Orthorhombic Sn4Cd4S4TeSe3 from first principles

This crystal was built from SnGeSSe (Pmmn; itself made from GeSe by substitution) by replacing Ge by Cd, then replacing 25% of the Se by Te in an ordered pattern.

The geometry is from r2SCAN (VASP, 450 eV cutoff) under symmetry constraints. Single-point runs followed with the hybrid HSE06 (VASP). Values from PBEsol (VASP) follow a separate relaxation.

Computing times, on virtual CPUs of a shared Intel Xeon server
Method | k-points | One run
r2SCAN (VASP) | 5×5×5 | 4.4 min on 8 CPUs
PBEsol (VASP) | 5×5×5 | 6.3 min on 2 CPUs
HSE06 (VASP) | 3×3×3 | 19 min on 16 CPUs
One run is the wall time to compute the 16-atom cell from scratch, at fixed geometry with those k-points, plus any analysis of its bands, orbitals and charges, which differs between methods.

Spin-orbit coupling is left out of the properties listed below, though the crystal holds Te. The formation energy's elemental references include the S8 molecule.

data_Sn4Cd4S4TeSe3
_symmetry_space_group_name_H-M 'Fmm2'
_symmetry_Int_Tables_number 42
_cell_length_a 8.209
_cell_length_b 11.631
_cell_length_c 16.604
_cell_angle_alpha 90
_cell_angle_beta 90
_cell_angle_gamma 90
loop_
_atom_site_label
_atom_site_fract_x
_atom_site_fract_y
_atom_site_fract_z
S1 0 0 0.308
S2 0 0 0.8298
S3 0.25 0.25 0.178
Cd1 0 0.247 0.0732
Cd2 0.2558 0 0.4283
Te1 0 0 0.5456
Se1 0 0 0.0664
Se2 0.25 0.25 0.4397
Sn1 0 0.2513 0.3169
Sn2 0.2404 0 0.189

Cd has 2 S at 2.59 to 2.90, 3 Se at 2.88 to 3.05 and 1 Te at 2.86 to 2.98 Å.

Band gap (eV): r2SCAN gives 0.30, HSE06 gives 0.59, PBEsol gives 0.00
Formation energy (eV/atom): r2SCAN gives −0.486, PBEsol gives −0.427
Volume per atom (Å³): r2SCAN gives 24.77, PBEsol gives 23.70
Harmonic-mean hole mass (m_e): r2SCAN gives 0.41

In r2SCAN the gap is indirect; the valence edge is mainly S p, Sn s and Se p; the conduction edge is mainly Cd s and Sn p.

At 0 K, the machine-learned potential MACE-MPA-0 finds it unstable, with imaginary vibration at the zone centre (down to 65i cm⁻¹).